Triclinic Ga3P3Te4Se2 from first principles

This crystal was modelled from GaBiTe2 (R-3m) by replacing 33.3% of the Te by Se in an ordered pattern, then replacing Bi by P.

The DFT code relaxed the cell in PBEsol, with the DFT code's soft PAW datasets, plane waves to 420 eV, Gaussian smearing of 0.1 eV. A copy was also relaxed with the hybrid HSE06 and the machine-learned potential PET-OMAD-S.

Computing times, on virtual CPUs of a shared AMD EPYC server
Method | k-points | One run
PBEsol | 5×5×5 | 1.7 min on 1 CPU
HSE06 | 5×5×5 | 87 s on 8 CPUs
PET-OMAD-S | n/a | under 1 s on 1 CPU
One run is the wall time to compute the 12-atom cell from scratch, at fixed geometry with those k-points, plus any analysis of its bands, orbitals and charges, which differs between methods.

A machine-learned potential finds that this structure, once disturbed, distorts and gains at least 18 meV per atom. The formation energy's elemental references include orthorhombic P. HSE06 tends to make a metal's bands too wide and its moments too large, so a GGA is often nearer to measurement. The density of states is a broadened average over interpolated bands, and can be 20% or more from the value at the Fermi level itself.

The crystal is triclinic (P-1). Its primitive cell in fractional coordinates:
a, b, c = 6.954, 6.906, 6.857 Å; α, β, γ = 119.59°, 109.6°, 80.7°
Ga 0.5 0 0.5
Ga 0.5017 0.3546 0.2088
Ga 0.4983 0.6454 0.7912
Te 0.2394 0.0099 0.7524
Te 0.2374 0.6657 0.079
Te 0.7626 0.3343 0.921
Te 0.7606 0.9901 0.2476
Se 0.2378 0.3213 0.4055
Se 0.7622 0.6787 0.5945
P 0 0 0
P 0.998 0.3281 0.6668
P 0.002 0.6719 0.3332

Property | PBEsol | HSE06 | PET-OMAD-S
Formation energy (eV/atom) | 0.004 | 0.098 | −0.006
Volume per atom (Å³) | 22.48 | 23.44 | 22.27
Bulk modulus (GPa) | n/a | n/a | 56
Density of states within 0.4 eV of E_F (states/eV per atom) | 0.36 | 0.25 | n/a
Highest phonon at Γ (cm⁻¹) | 223 | n/a | 234

It has no band gap in PBEsol, and the states at the Fermi level are mainly P p and Ga p. It has none in HSE06 either. r2SCAN in a DFT program has no result, as its relaxation didn't settle in 14 steps.

At 0 K, PBEsol finds it unstable, with imaginary vibration at the zone centre (down to 124i cm⁻¹).